Relaxed structures from a DFT study of interstitial Ti in ZnTe (F-43m)

They can include metastable forms and reference structures, such as a clean host or a free molecule. Learned potentials proposed many of the starting structures, and made any amorphous part.

A periodic cell (Te27TiZn27, charge +4), relaxed in r2SCAN+rVV10:
55
Lattice="9.1221 0 -9.1221 0 9.1221 -9.1221 9.1221 9.1221 0" pbc="T T T"
Te 10.712 10.631 -16.71
Te 13.7 13.657 -16.736
Te 16.721 16.644 -16.726
Zn 12.157 9.078 -15.155
Te 10.657 7.574 -13.667
Te 13.702 10.62 -13.703
Te 10.646 13.677 -13.679
Te 16.735 13.659 -13.702
Te 13.683 16.714 -13.683
Te 7.615 10.632 -13.612
Zn 9.155 3.075 -12.161
Zn 6.267 6.104 -12.16
Zn 9.17 9.079 -12.166
Zn 12.166 11.996 -12.159
Ti 12.162 15.198 -12.165
Te 10.65 4.557 -10.654
Te 13.665 7.571 -10.662
Te 16.708 10.629 -10.719
Te 7.626 7.632 -10.603
Te 10.623 10.62 -10.621
Te 4.596 10.659 -10.608
Te 7.592 13.657 -10.623
Te 13.679 13.677 -10.648
Te 10.642 16.715 -10.644
Zn 12.156 3.077 -9.153
Zn 9.164 6.07 -9.163
Zn 12.17 9.076 -9.17
Zn 6.103 9.149 -9.098
Zn 9.121 12.161 -9.117
Zn 8.928 0.199 -8.929
Zn 6.263 2.861 -8.941
Zn 3.044 6.102 -8.938
Te 7.604 4.623 -7.603
Te 4.599 7.631 -7.577
Te 10.607 7.628 -7.627
Te 13.612 10.629 -7.617
Te 7.604 10.661 -7.598
Te 10.626 13.658 -7.59
Zn 6.278 0.2 -6.276
Zn 8.947 2.869 -6.255
Zn 12.166 6.105 -6.263
Zn 9.106 9.142 -6.099
Zn 6.084 12.162 -6.082
Zn 3.047 3.076 -6.05
Zn 0.039 6.084 -6.043
Zn 6.043 6.069 -6.041
Te 4.552 4.556 -4.552
Te 7.58 7.625 -4.596
Te 10.613 10.655 -4.594
Zn 3.045 0.195 -3.039
Zn 6.052 3.078 -3.044
Zn 3.04 6.063 -3.043
Zn 8.944 6.102 -3.037
Zn 6.034 9.074 -3.038
Zn 6.041 6.081 -0.041

A periodic cell (Te27TiZn27, charge +2, atomic moments summing to 1.6 μB), relaxed in r2SCAN+rVV10:
55
Lattice="9.1221 0 -9.1221 0 9.1221 -9.1221 9.1221 9.1221 0" pbc="T T T"
Te 10.634 10.638 -16.73
Te 13.698 13.662 -16.721
Te 16.727 16.726 -16.726
Zn 12.135 9.124 -15.229
Te 10.649 7.598 -13.68
Te 7.596 10.641 -13.677
Te 13.689 10.682 -13.687
Te 10.636 13.667 -13.674
Ti 13.687 13.671 -13.688
Te 16.72 13.66 -13.698
Te 13.682 16.727 -13.684
Zn 9.113 9.115 -12.206
Zn 6.162 6.175 -12.079
Zn 12.03 12.085 -12.031
Te 13.678 7.596 -10.652
Te 10.647 4.563 -10.647
Te 7.642 7.622 -10.604
Te 4.566 10.642 -10.646
Te 10.595 10.567 -10.596
Te 16.728 10.643 -10.638
Te 7.598 13.673 -10.645
Te 13.672 13.664 -10.641
Te 10.639 16.725 -10.639
Zn 9.121 0.005 -9.123
Zn 6.113 3.013 -9.095
Zn 9.122 6.037 -9.121
Zn 3.007 6.121 -9.097
Zn 6.035 9.111 -9.134
Zn 12.209 9.115 -9.112
Zn 9.127 12.199 -9.125
Te 7.659 10.56 -7.662
Te 7.595 4.563 -7.597
Te 4.562 7.598 -7.593
Te 10.605 7.619 -7.646
Te 13.675 10.641 -7.597
Te 10.644 13.674 -7.599
Zn 12.077 6.177 -6.159
Zn 6.227 12.067 -6.221
Zn 6.12 0.034 -6.118
Zn 9.097 3.013 -6.112
Zn 3.048 3.055 -6.073
Zn 0.024 6.119 -6.113
Zn 6.074 6.082 -6.073
Zn 9.137 9.11 -6.039
Te 4.56 4.559 -4.562
Te 7.593 7.599 -4.566
Te 10.646 10.641 -4.569
Zn 3.003 0.034 -3.002
Zn 0.025 3.014 -3.009
Zn 6.074 3.055 -3.047
Zn 3.048 6.081 -3.048
Zn 9.096 6.122 -3.005
Zn 6.112 9.12 -3.01
Zn 3.008 3.015 -0.02
Zn 6.117 6.122 -0.024

A periodic cell (Te27TiZn27, atomic moments summing to 1.6 μB), relaxed in r2SCAN+rVV10:
55
Lattice="9.1221 0 -9.1221 0 9.1221 -9.1221 9.1221 9.1221 0" pbc="T T T"
Zn 12.165 12.158 -18.232
Te 10.641 10.636 -16.73
Te 13.692 13.671 -16.707
Te 16.726 16.726 -16.726
Zn 12.156 9.131 -15.21
Zn 9.143 12.16 -15.201
Te 10.648 7.593 -13.69
Te 7.609 10.649 -13.684
Te 13.671 10.662 -13.685
Te 10.668 13.666 -13.672
Ti 13.7 13.72 -13.672
Te 16.826 13.673 -13.725
Te 13.664 16.847 -13.699
Zn 6.079 6.108 -12.185
Zn 12.163 6.085 -12.161
Zn 9.098 9.095 -12.188
Zn 15.206 9.139 -12.163
Zn 9.14 15.205 -12.155
Zn 12.099 12.103 -12.026
Te 7.581 7.574 -10.663
Te 10.653 4.545 -10.644
Te 13.687 7.592 -10.643
Te 4.561 10.647 -10.639
Te 10.598 10.571 -10.616
Te 16.723 10.646 -10.644
Te 7.603 13.676 -10.644
Te 13.636 13.668 -10.56
Te 10.639 16.73 -10.639
Zn 6.083 3.03 -9.113
Zn 9.099 6.053 -9.148
Zn 6.054 9.095 -9.146
Zn 12.184 9.108 -9.108
Zn 18.237 9.129 -9.126
Zn 9.114 12.165 -9.123
Zn 6.095 15.204 -9.111
Zn 12.122 15.212 -9.104
Te 7.603 4.547 -7.592
Te 4.551 7.591 -7.599
Te 10.604 7.593 -7.636
Te 7.616 10.579 -7.638
Te 13.68 10.637 -7.604
Te 10.636 13.658 -7.609
Zn 6.107 0.034 -6.107
Zn 3.041 3.042 -6.082
Zn 0.026 6.095 -6.123
Zn 6.082 6.085 -6.083
Zn 12.142 6.216 -6.11
Zn 9.13 9.113 -6.062
Zn 6.214 12.119 -6.132
Te 4.558 4.556 -4.563
Te 7.601 7.591 -4.558
Te 10.64 10.638 -4.567
Zn 3.01 0.036 -3.017
Zn 6.081 3.048 -3.042
Zn 9.136 12.145 -3.039

A periodic cell (Te27TiZn27, atomic moments summing to 2.8 μB), relaxed in r2SCAN+rVV10:
55
Lattice="9.1221 0 -9.1221 0 9.1221 -9.1221 9.1221 9.1221 0" pbc="T T T"
Te 10.64 10.638 -16.726
Te 13.692 13.683 -16.738
Te 16.73 16.731 -16.73
Zn 12.158 9.125 -15.208
Zn 9.127 12.153 -15.214
Te 10.643 7.589 -13.69
Te 7.603 10.646 -13.679
Te 13.695 10.632 -13.671
Te 10.63 13.683 -13.673
Ti 13.682 13.684 -13.689
Te 16.741 13.678 -13.686
Te 13.677 16.753 -13.689
Zn 12.165 6.088 -12.16
Zn 9.124 9.119 -12.197
Zn 6.138 6.16 -12.106
Zn 12.082 12.088 -12.089
Zn 9.118 15.214 -12.138
Te 10.643 4.551 -10.648
Te 7.629 7.622 -10.615
Te 13.69 7.59 -10.639
Te 4.567 10.648 -10.643
Te 10.615 10.595 -10.61
Te 16.726 10.636 -10.64
Te 7.605 13.68 -10.639
Te 13.681 13.678 -10.627
Te 10.638 16.731 -10.637
Zn 12.151 3.031 -9.12
Zn 9.122 6.048 -9.123
Zn 6.045 9.118 -9.121
Zn 12.197 9.116 -9.121
Zn 18.241 9.126 -9.126
Zn 15.213 12.142 -9.125
Zn 9.12 12.185 -9.123
Zn 6.106 15.214 -9.128
Zn 12.133 15.212 -9.124
Te 7.599 4.552 -7.601
Te 4.554 7.587 -7.601
Te 10.611 7.626 -7.634
Te 7.633 10.594 -7.632
Te 13.68 10.644 -7.6
Te 10.643 13.677 -7.602
Zn 12.092 6.156 -6.153
Zn 6.156 12.087 -6.165
Zn 6.104 0.018 -6.106
Zn 3.043 3.053 -6.08
Zn 6.086 6.088 -6.079
Zn 9.121 15.213 -6.112
Zn 9.122 9.117 -6.048
Te 4.563 4.561 -4.559
Te 7.607 7.59 -4.554
Te 10.645 10.644 -4.565
Zn 3.017 0.019 -3.018
Zn 6.086 3.058 -3.038
Zn 6.094 9.106 -3.029
Zn 9.119 12.14 -3.032

A periodic cell (Te27TiZn27, charge -2, atomic moments summing to 1.5 μB), relaxed in r2SCAN+rVV10:
55
Lattice="9.1221 0 -9.1221 0 9.1221 -9.1221 9.1221 9.1221 0" pbc="T T T"
Zn 15.217 15.177 -18.187
Te 10.728 10.597 -16.687
Te 13.667 13.775 -16.739
Te 16.784 16.716 -16.712
Zn 6.277 9.253 -15.25
Zn 15.014 12.148 -15.182
Zn 9.285 12.186 -15.134
Te 11.412 13.22 -14.113
Te 16.805 13.576 -13.781
Te 10.704 7.573 -13.702
Te 13.947 16.722 -13.736
Te 7.729 10.684 -13.62
Te 13.667 10.619 -13.525
Zn 6.279 5.953 -12.205
Zn 12.122 18.081 -12.201
Zn 9.198 9.056 -12.148
Zn 15.19 9.143 -12.14
Zn 6.087 12.122 -12.139
Ti 12.081 15.201 -12.123
Zn 11.616 12.642 -11.541
Zn 9.988 14.362 -10.88
Te 4.569 10.553 -10.694
Te 10.704 4.505 -10.621
Te 7.653 7.559 -10.635
Te 13.715 7.584 -10.607
Te 16.758 10.647 -10.643
Te 10.57 10.559 -10.482
Te 7.556 13.623 -10.549
Te 13.898 13.746 -10.546
Te 10.97 16.846 -10.088
Zn 9.106 0.099 -9.066
Zn 9.174 6.037 -9.126
Zn 5.977 8.969 -9.09
Zn 12.261 9.127 -9.082
Zn 3.179 12.129 -9.078
Zn 6.217 3.036 -9.047
Zn 8.998 12.078 -8.906
Te 10.682 13.666 -7.708
Te 4.5 7.4 -7.646
Te 10.578 7.694 -7.628
Te 7.385 10.584 -7.566
Te 13.735 10.675 -7.562
Te 7.723 4.55 -7.512
Zn 2.988 3.102 -6.087
Zn 6.098 6.105 -6.107
Zn 3.279 9.082 -6.074
Zn 8.977 9.193 -6.099
Zn 9.23 15.131 -6.123
Zn 11.504 6.713 -5.474
Te 10.656 10.587 -4.58
Te 4.592 4.54 -4.544
Te 7.562 7.608 -4.502
Zn 9.889 7.167 -3.626
Zn 0.06 3.037 -3.051
Zn 3.063 6.078 -3.017

A periodic cell (Te27TiZn27, charge -4, atomic moments summing to 1.5 μB), relaxed in r2SCAN+rVV10:
55
Lattice="9.1221 0 -9.1221 0 9.1221 -9.1221 9.1221 9.1221 0" pbc="T T T"
Te 13.716 13.873 -16.791
Te 16.672 16.673 -16.751
Te 10.623 10.683 -16.671
Zn 15.03 12.227 -15.243
Zn 9.168 12.203 -15.016
Te 11.319 13.422 -14.427
Te 10.647 7.57 -13.751
Te 16.799 13.619 -13.781
Te 7.586 10.611 -13.703
Te 13.62 10.668 -13.622
Te 14.035 17.023 -13.483
Ti 12.401 14.944 -12.386
Zn 6.229 5.999 -12.223
Zn 9.087 9.048 -12.2
Zn 6.002 12.02 -12.112
Zn 11.743 12.45 -11.898
Zn 10.183 14.314 -11.15
Te 13.746 7.59 -10.71
Zn 3.628 7.78 -10.688
Te 4.415 10.525 -10.653
Te 16.652 10.707 -10.699
Te 7.659 13.552 -10.737
Te 10.673 4.544 -10.606
Te 7.629 7.57 -10.582
Te 10.562 10.546 -10.612
Te 13.928 13.617 -10.584
Te 10.21 16.762 -9.974
Zn 6.185 15.097 -9.264
Zn 12.275 9.161 -9.186
Zn 9.19 6.09 -9.052
Zn 5.988 9.094 -9.081
Zn 6.21 3.052 -9.011
Zn 9.056 12.117 -8.991
Zn 3.175 12.178 -9.036
Zn 8.823 0.307 -8.905
Te 4.46 7.463 -7.694
Te 10.741 13.637 -7.707
Te 10.634 7.798 -7.631
Te 7.463 10.638 -7.564
Te 13.677 10.706 -7.594
Te 7.671 4.592 -7.486
Zn 15.199 9.072 -6.249
Zn 9.2 15.121 -6.219
Zn 6.083 6.223 -6.067
Zn 3.157 9.122 -6.14
Zn 9.03 9.286 -6.016
Zn 11.998 12.133 -6.003
Zn 11.666 7.028 -5.418
Te 4.573 4.518 -4.567
Te 7.747 7.531 -4.474
Te 10.724 10.488 -4.383
Zn 10.384 7.614 -3.414
Zn 6.108 9.113 -3.205
Zn 0.067 3.027 -3.078
Zn 3.037 6.07 -3.061

A periodic cell (Te27TiZn27, charge -4, atomic moments summing to 2.6 μB), relaxed in r2SCAN+rVV10:
55
Lattice="9.1221 0 -9.1221 0 9.1221 -9.1221 9.1221 9.1221 0" pbc="T T T"
Te 13.732 13.81 -16.798
Te 10.7 10.626 -16.714
Te 16.848 16.762 -16.702
Zn 15.08 12.24 -15.197
Zn 9.282 12.243 -15.104
Te 11.492 13.259 -14.35
Te 13.917 16.806 -13.847
Te 10.682 7.619 -13.659
Te 16.724 13.662 -13.662
Te 7.726 10.736 -13.6
Te 13.703 10.69 -13.507
Ti 12.141 15.034 -12.184
Zn 15.031 15.048 -12.16
Zn 12.147 17.936 -12.154
Zn 12.191 6.111 -12.117
Zn 9.139 9.081 -12.094
Zn 15.206 9.156 -12.129
Zn 6.05 12.11 -12.084
Zn 12.098 12.351 -11.836
Zn 10 13.857 -11.444
Te 7.542 7.542 -10.669
Te 4.528 10.53 -10.681
Te 10.686 4.542 -10.604
Te 13.736 7.615 -10.58
Te 16.809 10.63 -10.645
Te 7.567 13.603 -10.568
Te 10.628 10.578 -10.51
Te 13.742 13.802 -10.207
Te 10.892 16.7 -10.139
Zn 6.208 3.014 -9.125
Zn 9.092 6.075 -9.13
Zn 6.008 9.032 -9.061
Zn 0.071 9.161 -9.124
Zn 3.184 12.144 -9.076
Zn 6.198 15.233 -9.073
Zn 12.259 9.149 -9.029
Zn 9.082 12.141 -8.935
Te 4.5 7.518 -7.573
Te 10.555 7.694 -7.634
Te 7.46 10.634 -7.55
Te 10.684 13.693 -7.617
Te 7.685 4.553 -7.509
Te 13.747 10.711 -7.549
Zn 6.283 0.154 -6.13
Zn 0.066 6.012 -6.063
Zn 6.084 6.131 -6.09
Zn 9.014 9.204 -6.055
Zn 12.088 12.196 -6.054
Zn 3.201 9.169 -6.042
Zn 11.369 6.801 -5.382
Te 4.583 4.551 -4.518
Te 7.566 7.627 -4.482
Te 10.687 10.566 -4.509
Zn 9.85 7.044 -3.463
Zn 0.058 3.051 -3.072

A periodic cell (Te27TiZn27, charge -3, atomic moments summing to 0.8 μB), relaxed in r2SCAN+rVV10:
55
Lattice="9.1221 0 -9.1221 0 9.1221 -9.1221 9.1221 9.1221 0" pbc="T T T"
Zn 15.208 15.154 -18.144
Te 10.708 10.592 -16.69
Te 13.624 13.757 -16.73
Te 16.791 16.705 -16.703
Zn 6.268 9.205 -15.201
Zn 15.016 12.155 -15.191
Zn 9.299 12.196 -15.124
Te 11.369 13.28 -14.082
Te 16.851 13.558 -13.811
Te 10.726 7.576 -13.708
Te 14.009 16.647 -13.724
Te 7.735 10.687 -13.614
Te 13.636 10.658 -13.54
Zn 6.387 5.953 -12.213
Zn 9.234 9.08 -12.156
Zn 15.177 9.207 -12.149
Zn 6.055 12.057 -12.098
Ti 11.957 15.216 -12.089
Zn 11.55 12.725 -11.43
Zn 9.85 14.4 -10.99
Te 4.47 10.463 -10.778
Te 10.729 4.515 -10.61
Te 7.705 7.583 -10.626
Te 13.758 7.587 -10.608
Te 16.764 10.667 -10.63
Te 13.942 13.777 -10.612
Te 10.616 10.543 -10.471
Te 7.503 13.554 -10.492
Te 11.016 16.794 -9.967
Zn 9.125 0.044 -9.113
Zn 6.189 3.076 -9.056
Zn 9.204 6.052 -9.102
Zn 5.953 8.991 -9.14
Zn 12.309 9.128 -9.074
Zn 3.207 12.072 -9.098
Zn 9.051 12.075 -8.899
Te 10.737 13.652 -7.701
Te 4.547 7.395 -7.636
Te 10.621 7.717 -7.618
Te 7.373 10.598 -7.609
Te 7.732 4.56 -7.507
Te 13.766 10.675 -7.537
Zn 3.02 3.121 -6.07
Zn 0.149 5.998 -6.146
Zn 6.135 6.125 -6.079
Zn 3.295 9.096 -6.1
Zn 9.005 9.262 -6.149
Zn 11.497 6.838 -5.401
Te 7.546 7.731 -4.568
Te 10.654 10.638 -4.6
Te 4.636 4.541 -4.524
Zn 9.74 6.979 -3.629
Zn 11.874 8.776 -3.202
Zn 0.074 3.051 -3.036
Zn 3.09 6.086 -3.017

A periodic cell (Te27TiZn27, charge -1, atomic moments summing to 0.8 μB), relaxed in r2SCAN+rVV10:
55
Lattice="9.1221 0 -9.1221 0 9.1221 -9.1221 9.1221 9.1221 0" pbc="T T T"
Zn 15.219 15.21 -18.231
Te 10.664 10.68 -16.731
Te 13.692 13.696 -16.705
Te 16.703 16.775 -16.718
Zn 9.069 6.144 -15.177
Zn 12.128 9.144 -15.181
Te 10.357 14.103 -13.928
Te 10.622 7.617 -13.666
Te 13.68 10.606 -13.699
Te 7.664 10.702 -13.67
Te 16.729 13.582 -13.745
Te 13.727 16.808 -13.658
Zn 14.277 13.942 -13.049
Zn 12.248 12.436 -12.457
Zn 12.162 6.092 -12.164
Zn 9.125 9.147 -12.069
Ti 12.172 14.974 -12.052
Te 7.525 7.56 -10.861
Zn 10.37 13.679 -10.822
Te 10.73 10.729 -10.742
Te 16.643 10.69 -10.657
Te 10.509 16.881 -10.742
Te 10.607 4.6 -10.642
Te 13.689 7.603 -10.64
Te 4.59 10.701 -10.63
Te 7.644 13.693 -10.612
Te 14.086 14.276 -10.225
Zn 9.034 6.237 -9.205
Zn 6.086 9.002 -9.245
Zn 12.173 9.191 -9.175
Zn 9.054 0.144 -9.084
Zn 6.083 3.098 -9.066
Zn 12.161 3.109 -9.144
Zn 9.024 12.036 -9.073
Zn 11.956 15.347 -9.072
Te 10.623 7.715 -7.698
Te 7.621 4.642 -7.592
Te 4.489 7.674 -7.569
Te 7.569 10.469 -7.638
Te 13.66 10.69 -7.604
Te 10.558 13.677 -7.568
Zn 12.181 6.251 -6.183
Zn 6.111 12.044 -6.175
Zn 6.134 0.145 -6.096
Zn 3.061 3.115 -6.055
Zn 9.136 3.082 -6.137
Zn 6.128 6.25 -6.049
Zn 9.06 9.051 -6.001
Te 4.6 4.615 -4.565
Te 10.627 10.68 -4.609
Te 7.682 7.537 -4.41
Zn 6.108 9.078 -3.107
Zn 3.038 0.139 -3.027
Zn 0.014 3.025 -3.015
Zn 6.122 3.093 -3.034

A periodic cell (Te27TiZn27, charge -1, atomic moments summing to 2.1 μB), relaxed in r2SCAN+rVV10:
55
Lattice="9.1221 0 -9.1221 0 9.1221 -9.1221 9.1221 9.1221 0" pbc="T T T"
Te 10.698 10.659 -16.756
Te 13.7 13.716 -16.812
Te 16.757 16.736 -16.741
Zn 9.101 6.093 -15.169
Zn 6.188 9.19 -15.233
Zn 9.199 12.161 -15.235
Zn 15.114 12.174 -15.199
Te 10.528 13.953 -13.951
Te 13.627 16.835 -13.792
Te 10.645 7.618 -13.696
Te 7.661 10.678 -13.683
Te 16.655 13.709 -13.709
Te 13.588 10.712 -13.647
Zn 9.137 9.127 -12.15
Zn 18.182 12.19 -12.189
Zn 15.154 15.22 -12.189
Zn 12.073 12.351 -12.12
Ti 12.253 15.002 -11.964
Zn 10.209 13.907 -10.882
Te 10.419 16.94 -10.914
Te 10.6 4.583 -10.69
Te 7.551 7.632 -10.694
Te 13.694 7.638 -10.685
Te 16.722 10.6 -10.68
Te 4.554 10.675 -10.705
Te 10.607 10.662 -10.633
Te 7.591 13.659 -10.618
Te 13.995 13.62 -10.433
Zn 11.931 15.18 -9.279
Zn 9.066 6.104 -9.161
Zn 12.171 9.156 -9.177
Zn 9.152 0.064 -9.106
Zn 5.974 9.093 -9.146
Zn 6.288 2.883 -8.96
Zn 8.972 12.064 -9.015
Te 4.429 7.541 -7.693
Te 10.571 7.702 -7.711
Te 7.63 4.588 -7.554
Te 13.677 10.624 -7.582
Te 10.557 13.667 -7.579
Te 7.47 10.546 -7.54
Zn 12.151 6.166 -6.309
Zn 3.045 3.101 -6.097
Zn 6.088 6.24 -6.089
Zn 3.092 9.134 -6.1
Zn 9.006 9.043 -6.009
Te 10.561 10.727 -4.673
Te 4.577 4.596 -4.593
Te 7.646 7.491 -4.454
Zn 6.092 9.121 -3.194
Zn 2.965 0.172 -3.116
Zn 6.101 3.077 -3.075
Zn 3.05 6.099 -3.055
Zn 3.033 3.087 -0.07
Zn 6.105 6.141 -0.042

A periodic cell (Te27TiZn27, charge +1, atomic moments summing to 2.2 μB), relaxed in r2SCAN+rVV10:
55
Lattice="9.1221 0 -9.1221 0 9.1221 -9.1221 9.1221 9.1221 0" pbc="T T T"
Te 10.641 10.637 -16.725
Te 13.683 13.677 -16.749
Te 16.729 16.724 -16.729
Te 10.646 7.594 -13.682
Te 7.599 10.64 -13.68
Te 13.683 10.623 -13.683
Te 10.621 13.677 -13.684
Ti 13.684 13.688 -13.682
Te 16.746 13.675 -13.684
Te 13.682 16.748 -13.684
Zn 9.119 9.119 -12.195
Zn 6.151 6.161 -12.093
Zn 12.082 12.092 -12.078
Te 10.646 4.558 -10.647
Te 7.633 7.619 -10.611
Te 13.682 7.593 -10.647
Te 4.565 10.64 -10.646
Te 10.611 10.594 -10.614
Te 16.724 10.636 -10.642
Te 7.6 13.677 -10.645
Te 13.683 13.676 -10.618
Te 10.637 16.724 -10.638
Zn 9.124 0.008 -9.121
Zn 6.103 3.021 -9.107
Zn 9.122 6.045 -9.123
Zn 3.017 6.107 -9.106
Zn 6.048 9.118 -9.126
Zn 12.196 9.119 -9.119
Zn 9.124 12.188 -9.123
Te 7.598 4.558 -7.598
Te 4.562 7.593 -7.598
Te 10.608 7.619 -7.638
Te 7.632 10.594 -7.637
Te 13.678 10.639 -7.601
Te 10.643 13.676 -7.602
Zn 12.093 6.164 -6.152
Zn 6.166 12.09 -6.164
Zn 6.107 0.022 -6.106
Zn 9.111 3.022 -6.1
Zn 3.045 3.05 -6.077
Zn 0.015 6.106 -6.104
Zn 6.079 6.083 -6.077
Zn 3.022 9.116 -6.1
Zn 9.127 9.119 -6.051
Te 4.561 4.557 -4.562
Te 7.598 7.593 -4.564
Te 10.644 10.639 -4.566
Zn 3.016 0.022 -3.015
Zn 0.014 3.021 -3.02
Zn 6.079 3.05 -3.044
Zn 3.046 6.083 -3.044
Zn 9.108 6.106 -3.016
Zn 6.103 9.114 -3.021
Zn 3.022 3.022 -0.012
Zn 6.106 6.107 -0.014

A periodic cell (Te27TiZn27, charge +3, atomic moments summing to 0.9 μB), relaxed in r2SCAN+rVV10:
55
Lattice="9.1221 0 -9.1221 0 9.1221 -9.1221 9.1221 9.1221 0" pbc="T T T"
Te 10.63 10.625 -16.737
Te 13.695 13.664 -16.662
Te 16.728 16.722 -16.729
Te 10.654 7.593 -13.675
Te 7.598 10.653 -13.674
Te 13.682 10.692 -13.683
Ti 13.685 13.645 -13.686
Te 10.697 13.664 -13.673
Te 16.683 13.662 -13.702
Te 13.678 16.717 -13.69
Zn 9.111 9.116 -12.22
Zn 6.16 6.206 -12.091
Zn 12.039 12.05 -12.034
Te 10.652 4.561 -10.65
Te 13.678 7.591 -10.654
Te 7.593 13.673 -10.651
Te 13.666 13.661 -10.692
Te 7.647 7.63 -10.595
Te 10.586 10.573 -10.589
Te 16.733 10.628 -10.634
Te 4.569 10.653 -10.648
Te 10.636 16.723 -10.639
Zn 6.124 3 -9.101
Zn 9.119 6.018 -9.126
Zn 2.998 6.135 -9.091
Zn 6.021 9.116 -9.133
Zn 12.226 9.119 -9.114
Zn 9.123 12.222 -9.122
Zn 9.12 18.237 -9.123
Te 10.589 7.632 -7.659
Te 7.654 10.571 -7.661
Te 7.594 4.563 -7.593
Te 4.568 7.593 -7.59
Te 13.675 10.651 -7.596
Te 10.651 13.673 -7.596
Zn 12.076 6.221 -6.16
Zn 6.217 12.046 -6.198
Zn 6.134 0.04 -6.129
Zn 9.107 3.001 -6.121
Zn 3.054 3.059 -6.069
Zn 0.034 6.135 -6.126
Zn 6.071 6.073 -6.068
Zn 3.001 9.115 -6.119
Zn 9.133 9.118 -6.023
Te 4.561 4.561 -4.562
Te 7.592 7.592 -4.569
Te 10.648 10.651 -4.571
Zn 6.069 3.06 -3.052
Zn 3.054 6.072 -3.051
Zn 2.991 0.04 -2.991
Zn 0.023 2.999 -2.999
Zn 9.095 6.13 -3
Zn 6.122 9.112 -3.003
Zn 3.002 3.002 -0.014
Zn 6.123 6.13 -0.026

A periodic cell (Te27TiZn27, charge -2, atomic moments summing to 1.5 μB), relaxed in r2SCAN+rVV10:
55
Lattice="9.1221 0 -9.1221 0 9.1221 -9.1221 9.1221 9.1221 0" pbc="T T T"
Te 10.68 10.692 -16.715
Te 13.709 13.69 -16.72
Te 16.714 16.783 -16.698
Zn 9.048 6.156 -15.112
Te 10.361 14.147 -13.924
Te 10.632 7.643 -13.651
Te 13.645 10.599 -13.725
Te 7.683 10.713 -13.666
Te 16.704 13.57 -13.725
Te 13.763 16.774 -13.663
Zn 14.309 13.905 -12.81
Zn 12.247 12.479 -12.423
Zn 12.167 6.096 -12.166
Zn 9.171 9.202 -12.04
Ti 12.164 15.031 -11.962
Zn 10.259 13.782 -10.894
Te 7.583 7.596 -10.848
Te 10.423 16.973 -10.836
Te 4.585 10.675 -10.658
Te 16.659 10.665 -10.651
Te 10.76 10.791 -10.715
Te 10.619 4.59 -10.646
Te 13.691 7.624 -10.646
Te 7.603 13.671 -10.589
Te 5.148 5.179 -10.159
Zn 11.861 15.111 -9.271
Zn 9.05 6.228 -9.186
Zn 6.06 8.97 -9.241
Zn 12.174 9.207 -9.17
Zn 9.1 0.132 -9.071
Zn 6.11 3.072 -9.067
Zn 15.214 6.121 -9.101
Zn 9.03 12.048 -9.036
Te 4.392 7.582 -7.686
Te 10.645 7.715 -7.695
Te 7.658 4.614 -7.578
Te 7.547 10.451 -7.641
Te 13.665 10.698 -7.586
Te 10.506 13.679 -7.507
Zn 12.211 6.219 -6.175
Zn 6.103 12.039 -6.164
Zn 6.126 0.146 -6.072
Zn 3.041 3.129 -6.056
Zn 9.19 3.112 -6.093
Zn 6.093 6.267 -6.139
Zn 3.043 9.092 -6.113
Zn 9.056 9.043 -6.011
Te 4.601 4.622 -4.58
Te 10.624 10.682 -4.631
Te 7.618 7.535 -4.466
Zn 3.045 0.119 -3.081
Zn 6.108 3.081 -3.054
Zn 6.098 9.108 -3.141
Zn 0.009 3.019 -3.019
Zn 3.057 3.09 -0.032

A periodic cell (Te27TiZn27, charge -2, atomic moments summing to 1.4 μB), relaxed in r2SCAN+rVV10:
55
Lattice="9.1221 0 -9.1221 0 9.1221 -9.1221 9.1221 9.1221 0" pbc="T T T"
Te 13.721 13.624 -16.75
Te 10.632 10.633 -16.713
Te 16.771 16.757 -16.735
Zn 12.023 9.307 -15.002
Te 16.857 13.549 -13.822
Te 13.694 16.777 -13.813
Te 7.643 10.722 -13.68
Te 10.724 13.699 -13.669
Te 10.632 7.592 -13.615
Te 13.76 10.633 -13.605
Zn 15.283 15.17 -12.566
Zn 9.204 9.252 -12.158
Zn 12.189 6.077 -12.095
Zn 18.196 12.043 -12.062
Zn 6.073 12.151 -12.096
Zn 12.297 12.252 -12.121
Zn 9.226 15.254 -12.108
Zn 12.196 18.104 -12.059
Te 7.658 7.534 -10.873
Te 13.992 13.762 -10.88
Te 10.702 4.505 -10.684
Te 13.728 7.611 -10.631
Te 4.629 10.541 -10.615
Te 16.65 10.563 -10.611
Te 10.715 10.728 -10.614
Te 7.642 13.678 -10.618
Te 10.821 16.527 -10.474
Zn 9.128 6.062 -9.173
Zn 6.146 8.947 -9.116
Zn 12.188 9.143 -9.13
Zn 3.063 12.091 -9.138
Zn 9.132 12.175 -9.055
Zn 6.118 15.212 -9.097
Zn 3.377 5.802 -8.795
Ti 6.101 6.073 -8.813
Te 7.898 4.032 -8.165
Zn 5 4.082 -7.729
Te 10.648 7.569 -7.67
Te 7.647 10.53 -7.644
Te 13.629 10.645 -7.52
Te 10.638 13.607 -7.475
Te 4.423 7.896 -7.443
Zn 6.032 5.91 -6.234
Zn 6.159 0.083 -6.101
Zn 9.161 3.186 -6.106
Zn 0.021 6.113 -6.1
Zn 12.189 6.068 -6.148
Zn 9.108 9.008 -6.062
Zn 6.113 12.066 -6.136
Zn 12.067 12.026 -5.869
Te 7.609 7.397 -4.626
Te 4.523 4.521 -4.462
Te 10.584 10.457 -4.426
Zn 6.26 9.022 -3.083
Zn 9.2 9.107 -0.137
